Computed properties of Ba2Sc2Ag2S4TeSe (Amm2)

Ba2Sc2Ag2S4TeSe was modelled from BaScAgS2Se (Cmcm) by replacing 50% of the Se by Te in an ordered pattern.

How was it computed?
We optimised the atoms and lattice with plane-wave r2SCAN in our DFT code, keeping the symmetry. We then ran G0W0@HSE06 (VASP) on the result. For comparison we relaxed it with PBEsol (our DFT code).

Computing times, on virtual CPUs of a shared AMD EPYC server
Method | k-points | One run
r2SCAN (our DFT code) | 7×7×3 | 2.3 min on 1 CPU
PBEsol (our DFT code) | 7×7×3 | 90 s on 1 CPU
rMS-RPBEl (VASP) | 7×7×3 | not given
r2SCAN+D3(BJ) (our DFT code) | 7×7×3 | 80 s on 1 CPU
HSE06 (our DFT code) | 4×4×2 | 95 s on 2 CPUs
RS-DDH (our DFT code) | 4×4×2 | 84 s on 2 CPUs
G0W0@HSE06 (VASP) | 3×3×1 | not given
evGW@r2SCAN (VASP) | 3×3×1 | not given
One run is the wall time to compute the 12-atom cell from scratch, at fixed geometry with those k-points, plus any analysis of its bands, orbitals and charges, which differs between methods. One run of RS-DDH (our DFT code) leaves out the run for its permittivity.

A machine-learned potential finds that this structure, once disturbed, distorts and gains at least 11 meV per atom. The G0W0@HSE06 gap is rough, as its basis and k-mesh aren't fully converged. Spin-orbit coupling is left out of the properties listed below, though the crystal holds Te. The formation energy's elemental references include the S8 molecule.

What does the calculation predict?
Property | Method and value
Band gap (eV) | r2SCAN gives 0.96, G0W0@HSE06 gives 1.91, PBEsol gives 0.60
Formation energy (eV/atom) | r2SCAN gives −1.629, PBEsol gives −1.440
Volume per atom (Å³) | r2SCAN gives 25.32, PBEsol gives 24.23
Harmonic-mean electron mass (m_e) | r2SCAN gives 0.985, PBEsol gives 0.927

In r2SCAN the gap is direct; the conduction edge is mainly Sc d. evGW@r2SCAN tends to overestimate gaps. The self-consistent evGW@r2SCAN in the program VASP gives a band gap of 2.30 eV.

What is known of its stability?
At 0 K, r2SCAN finds a vibration that is very soft or unstable.

Where are the atoms?
The crystal is orthorhombic, Amm2 (No. 38), with a = 10.509 Å, b = 4.067 Å, c = 14.219 Å. Its sites are S 4c (0.2943, 0, 0.3784), 4c (0.1972, 0, 0.6196); Sc 4c (0.2407, 0, 0.9983); Te 2b (1/2, 0, 0.0897); Se 2a (0, 0, 0.9126); Ag 2b (1/2, 0, 0.4655), 2a (0, 0, 0.5269); Ba 2b (1/2, 0, 0.7761), 2a (0, 0, 0.2363).